Relaxed structures: AuCu2Zn

In AuCu2Zn, one Cu atom in 16 was replaced by Co, Ga or Ag. All runs used one cell of 32 atoms, in which the atoms and the lattice relaxed.

AuCu2Zn (Pmmm), relaxed in r2SCAN:
{"group": "Pmmm", "cell": {"a": 2.763, "b": 3.58, "c": 5.484}, "sites": [["Au", "1f", 0.5, 0.5, 0], ["Cu", "2q", 0, 0, 0.2693], ["Zn", "1h", 0.5, 0.5, 0.5]]}

AuCu2Zn (Pmmm), relaxed in PBEsol:
{"group": "Pmmm", "cell": {"a": 2.743, "b": 3.575, "c": 5.44}, "sites": [["Au", "1f", 0.5, 0.5, 0], ["Cu", "2q", 0, 0, 0.2678], ["Zn", "1h", 0.5, 0.5, 0.5]]}

Co substituting for Cu in AuCu2Zn (Pmmm), 1 in 16, spin-polarized, relaxed in r2SCAN:
{"group": "Fmm2", "cell": {"a": 11.048, "b": 14.338, "c": 10.971}, "sites": [["Au", "16e", 0.1249, 0.1253, 0.5004], ["Au", "16e", 0.1252, 0.125, 0.9994], ["Co", "4a", 0, 0, 0.1333], ["Cu", "4a", 0, 0, 0.3655], ["Cu", "4a", 0, 0, 0.6346], ["Cu", "4a", 0, 0, 0.8655], ["Cu", "8b", 0.25, 0.25, 0.1345], ["Cu", "8b", 0.25, 0.25, 0.3649], ["Cu", "8c", 0, 0.2493, 0.135], ["Cu", "8c", 0, 0.25, 0.8657], ["Cu", "8d", 0.2492, 0, 0.135], ["Cu", "8d", 0.2493, 0, 0.3653], ["Zn", "16e", 0.1248, 0.1251, 0.7499], ["Zn", "16e", 0.1252, 0.1252, 0.2503]]}

Co substituting for Cu in AuCu2Zn (Pmmm), 1 in 16, spin-polarized, relaxed in PBEsol:
{"group": "Fmm2", "cell": {"a": 10.991, "b": 14.161, "c": 10.926}, "sites": [["Au", "16e", 0.1246, 0.1241, 0.0002], ["Au", "16e", 0.1253, 0.1255, 0.4999], ["Co", "4a", 0, 0, 0.1368], ["Cu", "4a", 0, 0, 0.3669], ["Cu", "4a", 0, 0, 0.634], ["Cu", "4a", 0, 0, 0.8665], ["Cu", "8b", 0.25, 0.25, 0.1342], ["Cu", "8b", 0.25, 0.25, 0.3651], ["Cu", "8c", 0, 0.2493, 0.8661], ["Cu", "8c", 0, 0.25, 0.1344], ["Cu", "8d", 0.2486, 0, 0.1341], ["Cu", "8d", 0.2498, 0, 0.3657], ["Zn", "16e", 0.1232, 0.1236, 0.249], ["Zn", "16e", 0.1253, 0.125, 0.7501]]}

Ga substituting for Cu in AuCu2Zn (Pmmm), 1 in 16, relaxed in r2SCAN:
{"group": "Fmm2", "cell": {"a": 11.309, "b": 13.829, "c": 11.186}, "sites": [["Au", "16e", 0.124, 0.1232, 0.4998], ["Au", "16e", 0.1263, 0.1265, 0.9999], ["Cu", "4a", 0, 0, 0.3571], ["Cu", "4a", 0, 0, 0.6373], ["Cu", "4a", 0, 0, 0.8638], ["Cu", "8b", 0.25, 0.25, 0.1345], ["Cu", "8b", 0.25, 0.25, 0.3668], ["Cu", "8c", 0, 0.2487, 0.6356], ["Cu", "8c", 0, 0.2498, 0.8651], ["Cu", "8d", 0.2492, 0, 0.8644], ["Cu", "8d", 0.2496, 0, 0.6366], ["Ga", "4a", 0, 0, 0.126], ["Zn", "16e", 0.1251, 0.1252, 0.7501], ["Zn", "16e", 0.1284, 0.1287, 0.2527]]}

Ga substituting for Cu in AuCu2Zn (Pmmm), 1 in 16, relaxed in PBEsol:
{"group": "Fmm2", "cell": {"a": 11.103, "b": 14.091, "c": 11.004}, "sites": [["Au", "16e", 0.124, 0.1231, 0.4998], ["Au", "16e", 0.1262, 0.1266, 0], ["Cu", "4a", 0, 0, 0.3579], ["Cu", "4a", 0, 0, 0.6362], ["Cu", "4a", 0, 0, 0.8649], ["Cu", "8b", 0.25, 0.25, 0.1335], ["Cu", "8b", 0.25, 0.25, 0.3676], ["Cu", "8c", 0, 0.2488, 0.6346], ["Cu", "8c", 0, 0.2499, 0.8662], ["Cu", "8d", 0.249, 0, 0.8655], ["Cu", "8d", 0.2497, 0, 0.6354], ["Ga", "4a", 0, 0, 0.125], ["Zn", "16e", 0.1247, 0.1251, 0.75], ["Zn", "16e", 0.1283, 0.1287, 0.2527]]}

Ag substituting for Cu in AuCu2Zn (Pmmm), 1 in 16, relaxed in r2SCAN:
{"group": "Fmm2", "cell": {"a": 11.068, "b": 14.516, "c": 10.969}, "sites": [["Ag", "4a", 0, 0, 0.1373], ["Au", "16e", 0.1249, 0.1262, 0.501], ["Au", "16e", 0.1264, 0.1285, 0.9962], ["Cu", "4a", 0, 0, 0.3758], ["Cu", "4a", 0, 0, 0.6336], ["Cu", "4a", 0, 0, 0.8651], ["Cu", "8b", 0.25, 0.25, 0.1347], ["Cu", "8b", 0.25, 0.25, 0.3645], ["Cu", "8c", 0, 0.2487, 0.1345], ["Cu", "8c", 0, 0.249, 0.364], ["Cu", "8d", 0.2472, 0, 0.6332], ["Cu", "8d", 0.2495, 0, 0.3658], ["Zn", "16e", 0.1242, 0.1248, 0.7491], ["Zn", "16e", 0.1288, 0.1273, 0.2523]]}

Ag substituting for Cu in AuCu2Zn (Pmmm), 1 in 16, relaxed in PBEsol:
{"group": "Fmm2", "cell": {"a": 10.992, "b": 14.465, "c": 10.886}, "sites": [["Ag", "4a", 0, 0, 0.1369], ["Au", "16e", 0.1249, 0.1263, 0.5009], ["Au", "16e", 0.1263, 0.1283, 0.9964], ["Cu", "4a", 0, 0, 0.3762], ["Cu", "4a", 0, 0, 0.6328], ["Cu", "4a", 0, 0, 0.8661], ["Cu", "8b", 0.25, 0.25, 0.1341], ["Cu", "8b", 0.25, 0.25, 0.3652], ["Cu", "8c", 0, 0.2488, 0.1339], ["Cu", "8c", 0, 0.2491, 0.3646], ["Cu", "8d", 0.2474, 0, 0.6322], ["Cu", "8d", 0.2495, 0, 0.3668], ["Zn", "16e", 0.1242, 0.1246, 0.7492], ["Zn", "16e", 0.1286, 0.1271, 0.2522]]}
